Relaxed structures: Zn6SSe5

One point defect at a time was put into Zn6SSe5: Se vacancy (site 2 of 5); Se vacancy (site 5 of 5). The perfect cell has 36 atoms. Its lattice was held, and the atoms relaxed.

A neutral Se vacancy (site 2 of 5) in Zn6SSe5 (P3m1), 36-atom cell, relaxed in PBEsol:
{"group": "P31m", "cell": {"a": 6.829, "c": 19.453}, "sites": [["S", "3c", 0, 0.3359, 0.6254], ["Se", "1a", 0, 0, 0.4628], ["Se", "1a", 0, 0, 0.7873], ["Se", "2b", "1/3", "2/3", 0.1247], ["Se", "2b", "1/3", "2/3", 0.4563], ["Se", "2b", "1/3", "2/3", 0.7926], ["Se", "3c", 0, 0.3171, 0.9637], ["Se", "3c", 0, 0.3238, 0.2856], ["Zn", "1a", 0, 0, 0.0323], ["Zn", "1a", 0, 0, 0.338], ["Zn", "1a", 0, 0, 0.6604], ["Zn", "2b", "1/3", "2/3", 0.3278], ["Zn", "2b", "1/3", "2/3", 0.6646], ["Zn", "2b", "1/3", "2/3", 0.999], ["Zn", "3c", 0, 0.2907, 0.1576], ["Zn", "3c", 0, 0.3269, 0.8365], ["Zn", "3c", 0, 0.3382, 0.5045]]}

A neutral Se vacancy (site 5 of 5) in Zn6SSe5 (P3m1), 36-atom cell, relaxed in PBEsol:
35
Lattice="0 6.8291 0 -5.9142 -3.4145 0 0 0 19.4528" pbc="T T T"
Zn -3.966 -2.268 0.009
Se -5.883 1.133 2.339
Se -1.956 1.106 2.339
Se -3.932 4.542 2.443
Zn -1.93 3.386 3.221
Zn -3.929 0.012 3.265
Zn -0.008 6.804 3.265
Se -3.972 0.028 5.731
Se -0.043 0.004 5.731
Se -1.986 3.418 5.699
Zn -3.967 -2.267 6.55
Zn -2.004 1.162 6.621
Zn -0.041 4.562 6.621
Se -4.013 -2.24 9.015
Se -2.046 1.19 9.091
Se -0.087 4.584 9.091
Zn -4.019 0.01 9.933
Zn -0.051 0.054 9.933
Zn -2.086 3.476 9.987
S -4.059 0.032 12.276
S -0.09 0.077 12.276
S -2.165 3.521 12.344
Zn -2.084 1.22 12.933
Zn -0.131 4.602 12.933
Zn -4.15 -2.161 13.253
Se -2.011 1.008 15.353
Se -5.825 1.231 15.353
Zn -5.509 -2.979 15.862
Zn -4.122 -0.576 15.862
Zn -1.638 3.217 16.248
Se -3.892 -0.097 18.402
Se -5.808 3.412 18.402
Se -1.95 3.398 18.612
Zn -1.909 1.044 19.301
Zn -5.805 1.124 19.301
